Relaxed structures: Sr2PtNSb

In Sr2PtNSb, one Sr atom in 12 was replaced by Ca or Y. All runs used one cell of 30 atoms, in which the atoms and the lattice relaxed.

Sr2PtNSb (P4/mmm), relaxed in r2SCAN:
{"group": "P4/mmm", "cell": {"a": 5.716, "c": 3.767}, "sites": [["N", "1b", 0, 0, 0.5], ["Pt", "1a", 0, 0, 0], ["Sb", "1c", 0.5, 0.5, 0], ["Sr", "2e", 0, 0.5, 0.5]]}

Sr2PtNSb (P4/mmm), relaxed in PBEsol:
{"group": "P4/mmm", "cell": {"a": 5.633, "c": 3.749}, "sites": [["N", "1b", 0, 0, 0.5], ["Pt", "1a", 0, 0, 0], ["Sb", "1c", 0.5, 0.5, 0], ["Sr", "2e", 0, 0.5, 0.5]]}

Sr2PtNSb (P4/mmm), relaxed in r2SCAN+SOC:
{"group": "P4/mmm", "cell": {"a": 5.714, "c": 3.766}, "sites": [["N", "1b", 0, 0, 0.5], ["Pt", "1a", 0, 0, 0], ["Sb", "1c", 0.5, 0.5, 0], ["Sr", "2e", 0, 0.5, 0.5]]}

Sr2PtNSb (P4/mmm), relaxed in HSE06:
{"group": "P4/mmm", "cell": {"a": 5.731, "c": 3.744}, "sites": [["N", "1b", 0, 0, 0.5], ["Pt", "1a", 0, 0, 0], ["Sb", "1c", 0.5, 0.5, 0], ["Sr", "2e", 0, 0.5, 0.5]]}

Ca substituting for Sr in Sr2PtNSb (P4/mmm), 1 in 12, relaxed in r2SCAN:
{"group": "Fmmm", "cell": {"a": 11.366, "b": 11.403, "c": 22.589}, "sites": [["Ca", "4a", 0, 0, 0], ["N", "8h", 0, 0.2455, 0], ["N", "16m", 0, 0.2498, 0.1666], ["Pt", "8c", 0, 0.25, 0.25], ["Pt", "16m", 0, 0.2479, 0.0832], ["Sb", "8d", 0.25, 0, 0.25], ["Sb", "16n", 0.2453, 0, 0.0783], ["Sr", "4b", 0, 0, 0.5], ["Sr", "8e", 0.25, 0.25, 0], ["Sr", "8i", 0, 0, 0.1663], ["Sr", "8i", 0, 0, 0.3342], ["Sr", "16j", 0.25, 0.25, 0.1664]]}

Ca substituting for Sr in Sr2PtNSb (P4/mmm), 1 in 12, relaxed in PBEsol:
{"group": "Fmmm", "cell": {"a": 11.207, "b": 11.226, "c": 22.488}, "sites": [["Ca", "4a", 0, 0, 0], ["N", "8h", 0, 0.2447, 0], ["N", "16m", 0, 0.2496, 0.1666], ["Pt", "8c", 0, 0.25, 0.25], ["Pt", "16m", 0, 0.2472, 0.0832], ["Sb", "8d", 0.25, 0, 0.25], ["Sb", "16n", 0.2457, 0, 0.0794], ["Sr", "4b", 0, 0, 0.5], ["Sr", "8e", 0.25, 0.25, 0], ["Sr", "8i", 0, 0, 0.1664], ["Sr", "8i", 0, 0, 0.3344], ["Sr", "16j", 0.25, 0.25, 0.1664]]}

Ca substituting for Sr in Sr2PtNSb (P4/mmm), 1 in 12, relaxed in r2SCAN+SOC:
{"group": "Fmmm", "cell": {"a": 11.363, "b": 11.401, "c": 22.581}, "sites": [["Ca", "4a", 0, 0, 0], ["N", "8h", 0, 0.2454, 0], ["N", "16m", 0, 0.2498, 0.1666], ["Pt", "8c", 0, 0.25, 0.25], ["Pt", "16m", 0, 0.2479, 0.0832], ["Sb", "8d", 0.25, 0, 0.25], ["Sb", "16n", 0.2452, 0, 0.0777], ["Sr", "4b", 0, 0, 0.5], ["Sr", "8e", 0.25, 0.25, 0], ["Sr", "8i", 0, 0, 0.1663], ["Sr", "8i", 0, 0, 0.3343], ["Sr", "16j", 0.25, 0.25, 0.1664]]}

Ca substituting for Sr in Sr2PtNSb (P4/mmm), 1 in 12, relaxed in HSE06:
{"group": "Fmmm", "cell": {"a": 11.407, "b": 11.484, "c": 22.456}, "sites": [["Ca", "4a", 0, 0, 0], ["N", "8h", 0, 0.2472, 0], ["N", "16m", 0, 0.2499, 0.3333], ["Pt", "8c", 0, 0.25, 0.25], ["Pt", "16m", 0, 0.2491, 0.0833], ["Sb", "8d", 0.25, 0, 0.25], ["Sb", "16n", 0.2444, 0, 0.0712], ["Sr", "4b", 0, 0, 0.5], ["Sr", "8e", 0.25, 0.25, 0], ["Sr", "8i", 0, 0, 0.1659], ["Sr", "8i", 0, 0, 0.334], ["Sr", "16j", 0.25, 0.25, 0.1664]]}

Y substituting for Sr in Sr2PtNSb (P4/mmm), 1 in 12, relaxed in r2SCAN:
{"group": "Fmmm", "cell": {"a": 11.277, "b": 11.314, "c": 22.712}, "sites": [["N", "8h", 0, 0.2276, 0], ["N", "16m", 0, 0.2481, 0.1671], ["Pt", "8c", 0, 0.25, 0.25], ["Pt", "16m", 0, 0.2392, 0.0838], ["Sb", "8d", 0.25, 0, 0.25], ["Sb", "16n", 0.2435, 0, 0.079], ["Sr", "4b", 0, 0, 0.5], ["Sr", "8e", 0.25, 0.25, 0], ["Sr", "8i", 0, 0, 0.1691], ["Sr", "8i", 0, 0, 0.3348], ["Sr", "16j", 0.25, 0.25, 0.1666], ["Y", "4a", 0, 0, 0]]}

Y substituting for Sr in Sr2PtNSb (P4/mmm), 1 in 12, relaxed in PBEsol:
{"group": "Fmmm", "cell": {"a": 11.115, "b": 11.138, "c": 22.609}, "sites": [["N", "8h", 0, 0.2281, 0], ["N", "16m", 0, 0.2479, 0.167], ["Pt", "8c", 0, 0.25, 0.25], ["Pt", "16m", 0, 0.2388, 0.0837], ["Sb", "8d", 0.25, 0, 0.25], ["Sb", "16n", 0.2434, 0, 0.0795], ["Sr", "4b", 0, 0, 0.5], ["Sr", "8e", 0.25, 0.25, 0], ["Sr", "8i", 0, 0, 0.1692], ["Sr", "8i", 0, 0, 0.3351], ["Sr", "16j", 0.25, 0.25, 0.1666], ["Y", "4a", 0, 0, 0]]}

Y substituting for Sr in Sr2PtNSb (P4/mmm), 1 in 12, relaxed in r2SCAN+SOC:
{"group": "Fmmm", "cell": {"a": 11.277, "b": 11.31, "c": 22.701}, "sites": [["N", "8h", 0, 0.2285, 0], ["N", "16m", 0, 0.2481, 0.167], ["Pt", "8c", 0, 0.25, 0.25], ["Pt", "16m", 0, 0.2393, 0.0837], ["Sb", "8d", 0.25, 0, 0.25], ["Sb", "16n", 0.2434, 0, 0.0791], ["Sr", "4b", 0, 0, 0.5], ["Sr", "8e", 0.25, 0.25, 0], ["Sr", "8i", 0, 0, 0.1691], ["Sr", "8i", 0, 0, 0.3348], ["Sr", "16j", 0.25, 0.25, 0.1666], ["Y", "4a", 0, 0, 0]]}

Y substituting for Sr in Sr2PtNSb (P4/mmm), 1 in 12, relaxed in HSE06:
{"group": "Fmmm", "cell": {"a": 11.315, "b": 11.352, "c": 22.567}, "sites": [["N", "8h", 0, 0.226, 0], ["N", "16m", 0, 0.2474, 0.1675], ["Pt", "8c", 0, 0.25, 0.25], ["Pt", "16m", 0, 0.2381, 0.084], ["Sb", "8d", 0.25, 0, 0.25], ["Sb", "16n", 0.2442, 0, 0.0775], ["Sr", "4b", 0, 0, 0.5], ["Sr", "8e", 0.25, 0.25, 0], ["Sr", "8i", 0, 0, 0.1688], ["Sr", "8i", 0, 0, 0.3347], ["Sr", "16j", 0.25, 0.25, 0.1664], ["Y", "4a", 0, 0, 0]]}
